Relaxed structures: CeSnO4

Biaxial strain was applied to CeSnO4 in the (001) plane. Positive strain is tensile. The atoms and the rest of the lattice relaxed, so that the only stress is the imposed one.

CeSnO4 (P4/mmm), relaxed in rVV10+U+SOC (our DFT code):
{"group": "P4/mmm", "cell": {"a": 3.789, "c": 5.378}, "sites": [["Ce", "1d", 0.5, 0.5, 0.5], ["O", "4i", 0, 0.5, 0.237], ["Sn", "1a", 0, 0, 0]]}

CeSnO4 (P4/mmm), relaxed in r2SCAN+D3(BJ)-ATM (our DFT code):
{"group": "P4/mmm", "cell": {"a": 3.716, "c": 5.288}, "sites": [["Ce", "1d", 0.5, 0.5, 0.5], ["O", "4i", 0, 0.5, 0.2347], ["Sn", "1a", 0, 0, 0]]}

CeSnO4 (P4/mmm), relaxed in HISS (our DFT code):
{"group": "P4/mmm", "cell": {"a": 3.683, "c": 5.235}, "sites": [["Ce", "1d", 0.5, 0.5, 0.5], ["O", "4i", 0, 0.5, 0.2351], ["Sn", "1a", 0, 0, 0]]}

CeSnO4 (P4/mmm), relaxed in rev-vdW-DF2 (CP2K):
{"group": "P4/mmm", "cell": {"a": 3.786, "c": 5.37}, "sites": [["Ce", "1d", 0.5, 0.5, 0.5], ["O", "4i", 0, 0.5, 0.2387], ["Sn", "1a", 0, 0, 0]]}

CeSnO4 (P4/mmm), -1.5% biaxial strain in the (001) plane, relaxed in HSE06 (our DFT code):
{"group": "P4/mmm", "cell": {"a": 3.648, "c": 5.296}, "sites": [["Ce", "1d", 0.5, 0.5, 0.5], ["O", "4i", 0, 0.5, 0.235], ["Sn", "1a", 0, 0, 0]]}

CeSnO4 (P4/mmm), -1.5% biaxial strain in the (001) plane, relaxed in PBEsol (VASP):
{"group": "P4/mmm", "cell": {"a": 3.667, "c": 5.319}, "sites": [["Ce", "1d", 0.5, 0.5, 0.5], ["O", "4i", 0, 0.5, 0.2354], ["Sn", "1a", 0, 0, 0]]}

CeSnO4 (P4/mmm), -1.5% biaxial strain in the (001) plane, relaxed in r2SCAN (our DFT code):
{"group": "P4/mmm", "cell": {"a": 3.667, "c": 5.335}, "sites": [["Ce", "1d", 0.5, 0.5, 0.5], ["O", "4i", 0, 0.5, 0.2336], ["Sn", "1a", 0, 0, 0]]}

CeSnO4 (P4/mmm), -1.5% biaxial strain in the (001) plane, relaxed in rVV10+U+SOC (our DFT code):
{"group": "P4/mmm", "cell": {"a": 3.732, "c": 5.415}, "sites": [["Ce", "1d", 0.5, 0.5, 0.5], ["O", "4i", 0, 0.5, 0.2357], ["Sn", "1a", 0, 0, 0]]}

CeSnO4 (P4/mmm), -1.5% biaxial strain in the (001) plane, relaxed in r2SCAN+D3(BJ)-ATM (our DFT code):
{"group": "P4/mmm", "cell": {"a": 3.66, "c": 5.327}, "sites": [["Ce", "1d", 0.5, 0.5, 0.5], ["O", "4i", 0, 0.5, 0.2336], ["Sn", "1a", 0, 0, 0]]}

CeSnO4 (P4/mmm), -1.5% biaxial strain in the (001) plane, relaxed in HISS (our DFT code):
{"group": "P4/mmm", "cell": {"a": 3.629, "c": 5.272}, "sites": [["Ce", "1d", 0.5, 0.5, 0.5], ["O", "4i", 0, 0.5, 0.234], ["Sn", "1a", 0, 0, 0]]}

CeSnO4 (P4/mmm), -1.5% biaxial strain in the (001) plane, relaxed in rev-vdW-DF2 (CP2K):
{"group": "P4/mmm", "cell": {"a": 3.73, "c": 5.406}, "sites": [["Ce", "1d", 0.5, 0.5, 0.5], ["O", "4i", 0, 0.5, 0.2375], ["Sn", "1a", 0, 0, 0]]}

CeSnO4 (P4/mmm), -3% biaxial strain in the (001) plane, relaxed in HSE06 (our DFT code):
{"group": "P4/mmm", "cell": {"a": 3.593, "c": 5.336}, "sites": [["Ce", "1d", 0.5, 0.5, 0.5], ["O", "4i", 0, 0.5, 0.234], ["Sn", "1a", 0, 0, 0]]}

CeSnO4 (P4/mmm), -3% biaxial strain in the (001) plane, relaxed in PBEsol (VASP):
{"group": "P4/mmm", "cell": {"a": 3.611, "c": 5.364}, "sites": [["Ce", "1d", 0.5, 0.5, 0.5], ["O", "4i", 0, 0.5, 0.2342], ["Sn", "1a", 0, 0, 0]]}

CeSnO4 (P4/mmm), -3% biaxial strain in the (001) plane, relaxed in r2SCAN (our DFT code):
{"group": "P4/mmm", "cell": {"a": 3.611, "c": 5.378}, "sites": [["Ce", "1d", 0.5, 0.5, 0.5], ["O", "4i", 0, 0.5, 0.2325], ["Sn", "1a", 0, 0, 0]]}

CeSnO4 (P4/mmm), -3% biaxial strain in the (001) plane, relaxed in rVV10+U+SOC (our DFT code):
{"group": "P4/mmm", "cell": {"a": 3.675, "c": 5.456}, "sites": [["Ce", "1d", 0.5, 0.5, 0.5], ["O", "4i", 0, 0.5, 0.2345], ["Sn", "1a", 0, 0, 0]]}

CeSnO4 (P4/mmm), -3% biaxial strain in the (001) plane, relaxed in r2SCAN+D3(BJ)-ATM (our DFT code):
{"group": "P4/mmm", "cell": {"a": 3.605, "c": 5.369}, "sites": [["Ce", "1d", 0.5, 0.5, 0.5], ["O", "4i", 0, 0.5, 0.2324], ["Sn", "1a", 0, 0, 0]]}

CeSnO4 (P4/mmm), -3% biaxial strain in the (001) plane, relaxed in HISS (our DFT code):
{"group": "P4/mmm", "cell": {"a": 3.574, "c": 5.312}, "sites": [["Ce", "1d", 0.5, 0.5, 0.5], ["O", "4i", 0, 0.5, 0.233], ["Sn", "1a", 0, 0, 0]]}

CeSnO4 (P4/mmm), -3% biaxial strain in the (001) plane, relaxed in rev-vdW-DF2 (CP2K):
{"group": "P4/mmm", "cell": {"a": 3.673, "c": 5.447}, "sites": [["Ce", "1d", 0.5, 0.5, 0.5], ["O", "4i", 0, 0.5, 0.2362], ["Sn", "1a", 0, 0, 0]]}

CeSnO4 (P4/mmm), -4.5% biaxial strain in the (001) plane, relaxed in HSE06 (our DFT code):
{"group": "P4/mmm", "cell": {"a": 3.537, "c": 5.381}, "sites": [["Ce", "1d", 0.5, 0.5, 0.5], ["O", "4i", 0, 0.5, 0.233], ["Sn", "1a", 0, 0, 0]]}

CeSnO4 (P4/mmm), -4.5% biaxial strain in the (001) plane, relaxed in PBEsol (VASP):
{"group": "P4/mmm", "cell": {"a": 3.555, "c": 5.413}, "sites": [["Ce", "1d", 0.5, 0.5, 0.5], ["O", "4i", 0, 0.5, 0.2331], ["Sn", "1a", 0, 0, 0]]}

CeSnO4 (P4/mmm), -4.5% biaxial strain in the (001) plane, relaxed in r2SCAN (our DFT code):
{"group": "P4/mmm", "cell": {"a": 3.555, "c": 5.424}, "sites": [["Ce", "1d", 0.5, 0.5, 0.5], ["O", "4i", 0, 0.5, 0.2314], ["Sn", "1a", 0, 0, 0]]}

CeSnO4 (P4/mmm), -4.5% biaxial strain in the (001) plane, relaxed in rVV10+U+SOC (our DFT code):
{"group": "P4/mmm", "cell": {"a": 3.618, "c": 5.5}, "sites": [["Ce", "1d", 0.5, 0.5, 0.5], ["O", "4i", 0, 0.5, 0.2334], ["Sn", "1a", 0, 0, 0]]}

CeSnO4 (P4/mmm), -4.5% biaxial strain in the (001) plane, relaxed in r2SCAN+D3(BJ)-ATM (our DFT code):
{"group": "P4/mmm", "cell": {"a": 3.549, "c": 5.416}, "sites": [["Ce", "1d", 0.5, 0.5, 0.5], ["O", "4i", 0, 0.5, 0.2314], ["Sn", "1a", 0, 0, 0]]}

CeSnO4 (P4/mmm), -4.5% biaxial strain in the (001) plane, relaxed in HISS (our DFT code):
{"group": "P4/mmm", "cell": {"a": 3.518, "c": 5.357}, "sites": [["Ce", "1d", 0.5, 0.5, 0.5], ["O", "4i", 0, 0.5, 0.2321], ["Sn", "1a", 0, 0, 0]]}

CeSnO4 (P4/mmm), -4.5% biaxial strain in the (001) plane, relaxed in rev-vdW-DF2 (CP2K):
{"group": "P4/mmm", "cell": {"a": 3.616, "c": 5.493}, "sites": [["Ce", "1d", 0.5, 0.5, 0.5], ["O", "4i", 0, 0.5, 0.235], ["Sn", "1a", 0, 0, 0]]}

CeSnO4 (P4/mmm), -4.5% biaxial strain in the (001) plane, other dimensions held, relaxed in HSE06 (our DFT code):
{"group": "P4/mmm", "cell": {"a": 3.537, "c": 5.259}, "sites": [["Ce", "1d", 0.5, 0.5, 0.5], ["O", "4i", 0, 0.5, 0.2333], ["Sn", "1a", 0, 0, 0]]}

CeSnO4 (P4/mmm), -4.5% biaxial strain in the (001) plane, other dimensions held, relaxed in PBEsol (VASP):
{"group": "P4/mmm", "cell": {"a": 3.555, "c": 5.28}, "sites": [["Ce", "1d", 0.5, 0.5, 0.5], ["O", "4i", 0, 0.5, 0.2336], ["Sn", "1a", 0, 0, 0]]}

CeSnO4 (P4/mmm), -4.5% biaxial strain in the (001) plane, other dimensions held, relaxed in r2SCAN (our DFT code):
{"group": "P4/mmm", "cell": {"a": 3.555, "c": 5.297}, "sites": [["Ce", "1d", 0.5, 0.5, 0.5], ["O", "4i", 0, 0.5, 0.2319], ["Sn", "1a", 0, 0, 0]]}

CeSnO4 (P4/mmm), -4.5% biaxial strain in the (001) plane, other dimensions held, relaxed in rVV10+U+SOC (our DFT code):
{"group": "P4/mmm", "cell": {"a": 3.618, "c": 5.378}, "sites": [["Ce", "1d", 0.5, 0.5, 0.5], ["O", "4i", 0, 0.5, 0.2336], ["Sn", "1a", 0, 0, 0]]}

CeSnO4 (P4/mmm), -4.5% biaxial strain in the (001) plane, other dimensions held, relaxed in r2SCAN+D3(BJ)-ATM (our DFT code):
{"group": "P4/mmm", "cell": {"a": 3.549, "c": 5.288}, "sites": [["Ce", "1d", 0.5, 0.5, 0.5], ["O", "4i", 0, 0.5, 0.2319], ["Sn", "1a", 0, 0, 0]]}

CeSnO4 (P4/mmm), -4.5% biaxial strain in the (001) plane, other dimensions held, relaxed in HISS (our DFT code):
{"group": "P4/mmm", "cell": {"a": 3.518, "c": 5.235}, "sites": [["Ce", "1d", 0.5, 0.5, 0.5], ["O", "4i", 0, 0.5, 0.2325], ["Sn", "1a", 0, 0, 0]]}

CeSnO4 (P4/mmm), -4.5% biaxial strain in the (001) plane, other dimensions held, relaxed in rev-vdW-DF2 (CP2K):
{"group": "P4/mmm", "cell": {"a": 3.616, "c": 5.37}, "sites": [["Ce", "1d", 0.5, 0.5, 0.5], ["O", "4i", 0, 0.5, 0.2354], ["Sn", "1a", 0, 0, 0]]}
